Computed properties of CoNi2Zn (P4mm)

The starting structure is a calculated one from the Alexandria database (agm003176508).

The geometry is from PBEsol (our DFT code, 420 eV cutoff) under symmetry constraints. Single-point runs followed with MVS (VASP). Values from the hybrid HSE06 (our DFT code) and the machine-learned potential MACE-MPA-0 follow a separate relaxation.

Computing times, on virtual CPUs of a shared AMD EPYC server
Method | k-points | One run
PBEsol (our DFT code) | 14×14×5 | 47 s on 1 CPU
MVS (VASP) | 14×14×5 | not given
r2SCAN (GPAW) | 14×14×5 | not given
HSE06 (our DFT code) | 11×11×4 | 85 s on 4 CPUs
MACE-MPA-0 | n/a | under 1 s on 1 CPU
PBEsol+DMFT (w2dynamics) | 24×24×8 | not given
One run is the wall time to compute the 4-atom cell from scratch, at fixed geometry with those k-points, plus any analysis of its bands, orbitals and charges, which differs between methods. DMFT's k-points and times are for primitive cells, which can have fewer atoms, and one run covers its bands and all the iterations of its loop.

The Fermi velocity is from interpolated bands, which at times puts it 10 to 20% too low. HSE06 tends to make a metal's bands too wide and its moments too large, so a GGA is often nearer to measurement. MVS is the meta-GGA “made very simple”, a forerunner of SCAN. The density of states is a broadened average over interpolated bands, and can be 20% or more from the value at the Fermi level itself. Bulk CoNi2Zn was computed with parallel spins. At its relaxed geometry under PBEsol, one antiparallel start ends within 15 meV per magnetic atom, so the true order is left open.

{"space_group": "P4mm (No. 99)", "abc_angstrom": [2.514, 2.514, 6.923], "angles": [90, 90, 90], "sites": [["Co", "1a", 0, 0, 0.9994], ["Ni", "1a", 0, 0, 0.4786], ["Ni", "1b", 0.5, 0.5, 0.2339], ["Zn", "1b", 0.5, 0.5, 0.7339]]}

Property | Method and value
Formation energy (eV/atom) | PBEsol gives −0.053, MACE-MPA-0 gives −0.041
Spin moment per atom (μB) | PBEsol gives 0.56, HSE06 gives 0.88, MVS gives 0.72
Volume per atom (Å³) | PBEsol gives 10.94, MACE-MPA-0 gives 11.55
Bulk modulus (GPa) | MACE-MPA-0 gives 174
Density of states at E_F (states/eV per atom) | PBEsol gives 0.86, HSE06 gives 0.28, MVS gives 0.86
Highest phonon at Γ (cm⁻¹) | PBEsol gives 294, MACE-MPA-0 gives 258
Mean Fermi velocity (10⁵ m/s) | PBEsol gives 2.8, MVS gives 2.8

It has no band gap in PBEsol, and the states at the Fermi level are mainly Ni d and Co d. It has none in HSE06 either. Dynamical mean-field theory (PBEsol+DMFT in w2dynamics; U = 7.3 eV and J = 0.88 eV on Co d; U = 8.5 eV and J = 0.93 eV on Ni d) describes the paramagnet at 600 K. Such results depend on U and J. The paramagnet is a Fermi liquid. It has a mass enhancement of 2.3 and unscreened d moments of up to 0.9 μB.

At 0 K, PBEsol finds no imaginary vibration at the zone centre.